Relaxed structures: BaCaF2

Films of BaCaF2 were cut with (10-10) or (11-20) faces. Each has the bulk's composition, and bare surfaces. Indices refer to the conventional cell of the ordered crystal (R-3m). The in-plane lattice was held at the bulk's, and all atoms relaxed.

BaCaF2 (R-3m), relaxed in r2SCAN+rVV10+SOC:
{"group": "R-3m", "cell": {"a": 4.371, "c": 18.815}, "sites": [["Ba", "3a", 0, 0, 0], ["Ca", "3b", 0, 0, 0.5], ["F", "6c", 0, 0, 0.3809]]}

The (10-10) surface of BaCaF2 (R-3m), 11.3 Å film, relaxed in r2SCAN:
36
Lattice="4.3924 0 0 0 18.903 0 0 0 23.0299" pbc="T T F"
F 2.196 13.145 6.505
F 2.196 17.466 6.47
Ca 2.196 15.366 6.557
Ba 2.196 6.618 6.917
Ba 0 12.257 7.663
F 0 1.279 7.894
F 0 5.72 7.898
Ca 0 3.426 7.975
Ba 2.196 18.889 8.488
F 2.196 11.544 9.05
F 2.196 7.154 9.422
Ca 2.196 9.386 9.461
F 0 17.864 9.83
Ca 0 15.619 9.986
F 0 13.353 10.12
Ba 0 6.325 10.722
F 2.196 0.927 11.099
Ca 2.196 3.15 11.515
Ba 2.196 12.602 11.515
F 2.196 5.374 11.931
Ba 0 18.879 12.308
F 0 11.85 12.91
Ca 0 9.585 13.044
F 0 7.34 13.199
Ca 2.196 15.818 13.569
F 2.196 18.05 13.608
F 2.196 13.66 13.98
Ba 2.196 6.314 14.541
F 0 0.581 15.132
Ca 0 2.875 15.055
F 0 5.022 15.136
Ba 0 12.947 15.367
Ba 2.196 18.586 16.113
Ca 2.196 9.838 16.472
F 2.196 12.059 16.525
F 2.196 7.738 16.56

The (10-10) surface of BaCaF2 (R-3m), 11.3 Å film, relaxed in PBEsol:
36
Lattice="4.3423 0 0 0 18.7721 0 0 0 23.0299" pbc="T T F"
F 2.171 17.33 6.527
F 2.171 13.038 6.557
Ca 2.171 15.244 6.622
Ba 2.171 6.586 6.971
Ba 0 12.164 7.711
F 0 1.278 7.908
F 0 5.685 7.927
Ca 0 3.407 8.032
Ba 2.171 18.758 8.511
F 2.171 11.455 9.082
F 2.171 7.097 9.454
Ca 2.171 9.316 9.507
F 0 17.742 9.835
Ca 0 15.514 10.002
F 0 13.262 10.131
Ba 0 6.276 10.744
F 2.171 0.925 11.089
Ca 2.171 3.129 11.515
Ba 2.171 12.515 11.515
F 2.171 5.332 11.941
Ba 0 18.753 12.285
F 0 11.767 12.899
Ca 0 9.516 13.028
F 0 7.288 13.195
Ca 2.171 15.714 13.523
F 2.171 17.932 13.576
F 2.171 13.575 13.948
Ba 2.171 6.272 14.519
Ca 0 2.85 14.998
F 0 0.573 15.103
F 0 4.98 15.122
Ba 0 12.865 15.318
Ba 2.171 18.443 16.058
Ca 2.171 9.785 16.408
F 2.171 7.699 16.503
F 2.171 11.991 16.473

The (10-10) surface of BaCaF2 (R-3m), 11.3 Å film, relaxed in r2SCAN+rVV10+SOC:
36
Lattice="4.3714 0 0 0 18.8143 0 0 0 23.0299" pbc="T T F"
F 2.186 13.082 6.52
F 2.186 17.394 6.48
Ca 2.186 15.298 6.571
Ba 2.186 6.603 6.931
Ba 0 12.19 7.674
F 0 1.271 7.907
F 0 5.705 7.922
Ca 0 3.414 7.992
Ba 2.186 18.799 8.507
F 2.186 11.497 9.059
F 2.186 7.119 9.43
Ca 2.186 9.345 9.481
F 0 17.785 9.84
Ca 0 15.544 9.992
F 0 13.284 10.121
Ba 0 6.294 10.723
F 2.186 0.917 11.1
Ca 2.186 3.136 11.515
Ba 2.186 12.543 11.515
F 2.186 5.354 11.93
Ba 0 18.792 12.307
F 0 11.802 12.909
Ca 0 9.541 13.038
F 0 7.301 13.19
Ca 2.186 15.74 13.549
F 2.186 17.967 13.6
F 2.186 13.589 13.971
Ba 2.186 6.287 14.523
Ca 0 2.857 15.038
F 0 0.567 15.108
F 0 5 15.123
Ba 0 12.895 15.356
Ba 2.186 18.483 16.099
Ca 2.186 9.788 16.459
F 2.186 12.004 16.51
F 2.186 7.692 16.55

The (11-20) surface of BaCaF2 (R-3m), 10.9 Å film, relaxed in r2SCAN:
20
Lattice="6.7922 -0.0091 0 -2.8311 7.0615 0 0 0 21.6862" pbc="T T F"
Ba -1.416 3.531 6.516
F 5.346 0.956 6.567
F -1.385 6.097 6.567
Ca 3.396 -0.005 6.7
Ba 0 0 8.604
F -0.119 2.715 8.633
F 4.08 4.337 8.633
Ca 1.981 3.526 8.699
Ca 3.396 -0.005 10.843
F 5.484 0.838 10.843
Ba -1.416 3.531 10.843
F -1.523 6.214 10.843
Ca 1.981 3.526 12.987
Ba 0 0 13.082
F -0.119 2.715 13.053
F 4.08 4.337 13.053
Ca 3.396 -0.005 14.986
F 5.346 0.956 15.119
F -1.385 6.097 15.119
Ba -1.416 3.531 15.17

The (11-20) surface of BaCaF2 (R-3m), 10.9 Å film, relaxed in PBEsol:
20
Lattice="6.7409 0.0015 0 -2.7988 6.981 0 0 0 21.6862" pbc="T T F"
F 5.309 0.952 6.605
Ba -1.399 3.49 6.566
F -1.367 6.031 6.605
Ca 3.37 0.001 6.752
Ba 0 0 8.628
F -0.112 2.685 8.654
Ca 1.971 3.491 8.734
F 4.054 4.298 8.654
Ca 3.37 0.001 10.843
F 5.442 0.837 10.843
Ba -1.399 3.49 10.843
F -1.5 6.145 10.843
F -0.112 2.685 13.032
Ca 1.971 3.491 12.952
F 4.054 4.298 13.032
Ba 0 0 13.058
Ca 3.37 0.001 14.934
F 5.309 0.952 15.081
Ba -1.399 3.49 15.12
F -1.367 6.031 15.081

The (11-20) surface of BaCaF2 (R-3m), 10.9 Å film, relaxed in r2SCAN+rVV10+SOC:
20
Lattice="6.7602 -0.0088 0 -2.8176 7.0277 0 0 0 21.6862" pbc="T T F"
Ba -1.409 3.514 6.524
F 5.33 0.947 6.578
F -1.387 6.072 6.578
Ca 3.38 -0.004 6.707
Ba 0 0 8.616
F -0.124 2.7 8.64
F 4.066 4.318 8.64
Ca 1.971 3.509 8.712
Ca 3.38 -0.004 10.843
F 5.464 0.835 10.843
Ba -1.409 3.514 10.843
F -1.522 6.184 10.843
F -0.124 2.7 13.046
Ca 1.971 3.509 12.974
F 4.066 4.318 13.046
Ba 0 0 13.07
Ca 3.38 -0.004 14.979
F 5.33 0.947 15.108
F -1.387 6.072 15.108
Ba -1.409 3.514 15.162
